Relaxed structures: InAlP2

In InAlP2, one Al atom in 7 was replaced by Mg, Si or Zn. All runs used one cell of 28 atoms, in which the atoms and the lattice relaxed.

Mg substituting for Al in InAlP2 (R3m), 1 in 7, relaxed in PBEsol (VASP):
{"group": "R3", "cell": {"a": 10.618, "c": 19.808}, "sites": [["Al", "9b", 0.0428, 0.8067, 0.6684], ["Al", "9b", 0.1448, 0.4302, 0.0004], ["In", "3a", 0, 0, 0.4984], ["In", "9b", 0.0489, 0.807, 0.165], ["In", "9b", 0.143, 0.4298, 0.4971], ["Mg", "3a", 0, 0, 0.0035], ["P", "3a", 0, 0, 0.3697], ["P", "3a", 0, 0, 0.8776], ["P", "9b", 0.0504, 0.8119, 0.5487], ["P", "9b", 0.0507, 0.7995, 0.0381], ["P", "9b", 0.1389, 0.4288, 0.3688], ["P", "9b", 0.1438, 0.4292, 0.8805]]}

Si substituting for Al in InAlP2 (R3m), 1 in 7, spin-polarized, relaxed in PBEsol (VASP):
{"group": "R3", "cell": {"a": 10.572, "c": 19.653}, "sites": [["Al", "9b", 0.0503, 0.8115, 0.6662], ["Al", "9b", 0.1409, 0.4283, 0.0005], ["In", "3a", 0, 0, 0.4989], ["In", "9b", 0.047, 0.8111, 0.1655], ["In", "9b", 0.1423, 0.4275, 0.5001], ["P", "3a", 0, 0, 0.3698], ["P", "3a", 0, 0, 0.8848], ["P", "9b", 0.0459, 0.8081, 0.5469], ["P", "9b", 0.0461, 0.8159, 0.0347], ["P", "9b", 0.1427, 0.4285, 0.8813], ["P", "9b", 0.1457, 0.4293, 0.3704], ["Si", "3a", 0, 0, 0.9994]]}

Zn substituting for Al in InAlP2 (R3m), 1 in 7, relaxed in PBEsol (VASP):
{"group": "R3", "cell": {"a": 10.557, "c": 19.753}, "sites": [["Al", "9b", 0.0501, 0.2394, 0.6658], ["Al", "9b", 0.1402, 0.713, 0.9987], ["In", "3a", 0, 0, 0.5016], ["In", "9b", 0.0463, 0.2351, 0.1686], ["In", "9b", 0.142, 0.7148, 0.5029], ["P", "3a", 0, 0, 0.1172], ["P", "3a", 0, 0, 0.6302], ["P", "9b", 0.0462, 0.2382, 0.2972], ["P", "9b", 0.0478, 0.2377, 0.7857], ["P", "9b", 0.1431, 0.7143, 0.6304], ["P", "9b", 0.1434, 0.7156, 0.1185], ["Zn", "3a", 0, 0, 0.9981]]}
